Computed properties of Ta2CAl (R-3m)

Ta2CAl was derived from Ta2CSi (R-3m; itself made from TaC by substitution) by replacing Si by Al.

Method
The geometry is from PBEsol (GPAW, 550 eV cutoff) under symmetry constraints. Values from the machine-learned potential PET-MAD-S 1.6 follow a separate relaxation.

Computing times, on virtual CPUs of a shared server
Method | k-points | One run
PBEsol (GPAW) | 13×13×13 | 2 min on 8 CPUs
r2SCAN (VASP) | 13×13×13 | not given
PET-MAD-S 1.6 | n/a | under 1 s on 1 CPU
One run is the wall time to compute the 4-atom cell from scratch, at fixed geometry with those k-points, plus any analysis of its bands, orbitals and charges, which differs between methods.

The density of states is a broadened average over interpolated bands, and can be 20% or more from the value at the Fermi level itself. The formation energy's elemental references include diamond-cubic C. The Fermi velocity is from interpolated bands, which at times puts it 10 to 20% too low.

Structure
data_Ta2CAl
_symmetry_space_group_name_H-M 'R-3m'
_symmetry_Int_Tables_number 166
_cell_length_a 3.08
_cell_length_b 3.08
_cell_length_c 21.108
_cell_angle_alpha 90
_cell_angle_beta 90
_cell_angle_gamma 120
loop_
_atom_site_label
_atom_site_fract_x
_atom_site_fract_y
_atom_site_fract_z
C1 0 0 0
Al1 0 0 0.5
Ta1 0 0 0.2754

Properties
Property | PBEsol | PET-MAD-S 1.6
Formation energy (eV/atom) | −0.456 | −0.566
Volume per atom (Å³) | 14.45 | 14.32
Bulk modulus (GPa) | n/a | 158
Density of states at E_F (states/eV per atom) | 0.65 | n/a
Mean Fermi velocity (10⁵ m/s) | 4.1 | n/a

It has no band gap in PBEsol, and the states at the Fermi level are mainly Ta d.

Experiment
A sample of this composition has been made, with a cell that fits P63/mmc (Scabarozi et al., 2009).

Stability
At 0 K, PET-MAD-S 1.6 finds no imaginary vibration in a supercell of 64 atoms.